Relaxed structures: PtAu

In PtAu, every Pt atom was replaced by Ni or Ag. Each began in the structure of PtAu, and the atoms and the lattice relaxed within its symmetry.

PtAu (R-3m), relaxed in MS-B86bl (VASP):
{"group": "R-3m", "cell": {"a": 2.805, "c": 14.004}, "sites": [["Au", "3a", 0, 0, 0], ["Pt", "3b", 0, 0, 0.5]]}

NiAu (R-3m), spin-polarized, relaxed in MS-B86bl (VASP):
{"group": "R-3m", "cell": {"a": 2.792, "c": 12.674}, "sites": [["Au", "3a", 0, 0, 0], ["Ni", "3b", 0, 0, 0.5]]}

AgAu (R-3m), relaxed in MS-B86bl (VASP):
{"group": "R-3m", "cell": {"a": 2.894, "c": 14.119}, "sites": [["Ag", "3b", 0, 0, 0.5], ["Au", "3a", 0, 0, 0]]}

NiAu (R-3m), held on the lattice of PtAu, spin-polarized, relaxed in PBEsol (VASP):
{"group": "R-3m", "cell": {"a": 2.808, "c": 13.991}, "sites": [["Au", "3a", 0, 0, 0], ["Ni", "3b", 0, 0, 0.5]]}

NiAu (R-3m), held on the lattice of PtAu, spin-polarized, relaxed in MS-B86bl (VASP):
{"group": "R-3m", "cell": {"a": 2.805, "c": 14.004}, "sites": [["Au", "3a", 0, 0, 0], ["Ni", "3b", 0, 0, 0.5]]}
